Relaxed structures: Na2Mg2CS

In Na2Mg2CS, every Na atom was replaced by Li or Ag. Each began in the structure of Na2Mg2CS, and the atoms and the lattice relaxed within its symmetry.

Ag2Mg2CS (P4mm), held on the lattice of Na2Mg2CS, relaxed in PBEsol (Quantum ESPRESSO):
{"group": "P4mm", "cell": {"a": 4.081, "c": 6.47}, "sites": [["Ag", "1a", 0, 0, 0.5714], ["Ag", "1b", 0.5, 0.5, 0.5169], ["C", "1b", 0.5, 0.5, 0.8329], ["Mg", "2c", 0, 0.5, 0.9468], ["S", "1a", 0, 0, 0.1853]]}
